HfSn3O6 (P4/mmm)

This crystal was built from TiPb3O6 (P4/mmm; itself made from BaTiO3 by substitution) by replacing Pb by Sn, then replacing Ti by Hf.

We optimised the atoms and lattice with plane-wave PBEsol in VASP, keeping the symmetry. We then ran the hybrid r2SCAN0 (VASP) and r2SCAN (VASP) on the result. For comparison we relaxed it with the machine-learned potential SevenNet-0.

Computing times, on virtual CPUs of a shared server
Method | k-points | One run
PBEsol (VASP) | 7×7×4 | 94 s on 1 CPU
r2SCAN (VASP) | 7×7×4 | 4.9 min on 1 CPU
r2SCAN0 (VASP) | 4×4×2 | 5.2 min on 4 CPUs
SevenNet-0 | n/a | under 1 s on 1 CPU
One run is the wall time to compute the 10-atom cell from scratch, at fixed geometry with those k-points, plus any analysis of its bands, orbitals and charges, which differs between methods.

A machine-learned potential finds that this structure, once disturbed, distorts and gains at least 108 meV per atom.

{"space_group": "P4/mmm (No. 123)", "abc_angstrom": [4.089, 4.089, 8.103], "angles": [90, 90, 90], "sites": [["O", "2g", 0, 0, 0.2516], ["O", "2f", 0, 0.5, 0], ["O", "2e", 0, 0.5, 0.5], ["Hf", "1a", 0, 0, 0], ["Sn", "2h", 0.5, 0.5, 0.2523], ["Sn", "1b", 0, 0, 0.5]]}

Hf has 6 O at 2.04 Å.

Band gap (eV): PBEsol gives 1.76, r2SCAN0 gives 3.77, r2SCAN gives 2.19
Formation energy (eV/atom): PBEsol gives −1.950, SevenNet-0 gives −1.891
Volume per atom (Å³): PBEsol gives 13.55, SevenNet-0 gives 14.06
Harmonic-mean electron mass (m_e): PBEsol gives 0.249
Harmonic-mean hole mass (m_e): PBEsol gives 0.40
Highest TO phonon at Γ (cm⁻¹): PBEsol gives 777, SevenNet-0 gives 739

In PBEsol the gap is direct; the valence edge is mainly O p and Sn s; the conduction edge is mainly Sn p.

At 0 K, PBEsol finds it unstable, with imaginary vibration at the zone centre (down to 172i cm⁻¹).